BaPbSn2S4 (C2/m)

The starting structure is that of PbSnS2 (R-3m), with half of the Pb replaced by Ba in one ordered arrangement.

Method
VASP relaxed the cell in PBEsol, with PBE PAW potentials (S, Sn_d, Ba_sv_GW, Pb_d), a 520 eV cutoff, Gaussian smearing of 0.02 eV. That geometry also served for the hybrid PBE0@PBE (GPAW). A copy was also relaxed with the machine-learned potential PET-OMat-S.

Computing times, on virtual CPUs of a shared server
Method | k-points | One run
PBEsol (VASP) | 6×6×4 | not given
PBE0@PBE (GPAW) | 4×4×2 | 6.8 min on 2 CPUs
PET-OMat-S | n/a | under 1 s on 1 CPU
One run is the wall time to compute the 8-atom cell from scratch, at fixed geometry with those k-points, plus any analysis of its bands, orbitals and charges, which differs between methods.

Spin-orbit coupling is left out of the properties listed below, though the crystal holds Pb. The formation energy's elemental references include the S8 molecule. In PBEsol, the conduction edge lies off the points of symmetry and was only roughly located, which at times puts the electron mass 10% or more off.

Structure
The crystal is monoclinic (C2/m). Its primitive cell in POSCAR format:
BaPbSn2S4
1.0
6.9342 -2.0988 -0.0516
6.9342 2.0988 -0.0516
-1.3123 0 7.2645
S Sn Ba Pb
4 2 1 1
Direct
0.3703 0.3703 0.1103
0.1323 0.1323 0.3618
0.8677 0.8677 0.6382
0.6297 0.6297 0.8897
0.7453 0.7453 0.2391
0.2547 0.2547 0.7609
0.5 0.5 0.5
0 0 0

Properties
Property | PBEsol | PBE0@PBE | PET-OMat-S
Band gap (eV) | 0.70 | 1.81 | n/a
Formation energy (eV/atom) | −0.878 | n/a | −0.850
Volume per atom (Å³) | 26.39 | n/a | 28.09
Bulk modulus (GPa) | 50 | n/a | 37
Harmonic-mean electron mass (m_e) | 0.259 | n/a | n/a
Shear modulus (GPa) | 25 | n/a | 23

In PBEsol the gap is indirect; the valence edge is mainly S p and Sn s; the conduction edge is mainly Sn p and Pb p.

Stability
At 0 K, PBEsol finds no imaginary vibration at the zone centre, though PET-OMat-S finds it unstable, with imaginary vibration in a supercell of 64 atoms (down to 41i cm⁻¹).